Relaxed structures: Ge3C

In Ge3C, every Ge atom was replaced by Si or Sn. Each began in the structure of Ge3C, and the atoms and the lattice relaxed within its symmetry.

Sn3C (R3m), unstable to distortion according to a learned potential, relaxed in PBE (GPAW):
{"group": "R3m", "cell": {"a": 3.483, "c": 27.115}, "sites": [["C", "3a", 0, 0, 0.1236], ["Sn", "3a", 0, 0, 0.0424], ["Sn", "3a", 0, 0, 0.4866], ["Sn", "3a", 0, 0, 0.5974]]}

Si3C (R3m), held on the lattice of Ge3C, relaxed in PBE (GPAW):
{"group": "R3m", "cell": {"a": 3.667, "c": 18.443}, "sites": [["C", "3a", 0, 0, 0.1214], ["Si", "3a", 0, 0, 0.0134], ["Si", "3a", 0, 0, 0.4893], ["Si", "3a", 0, 0, 0.6259]]}
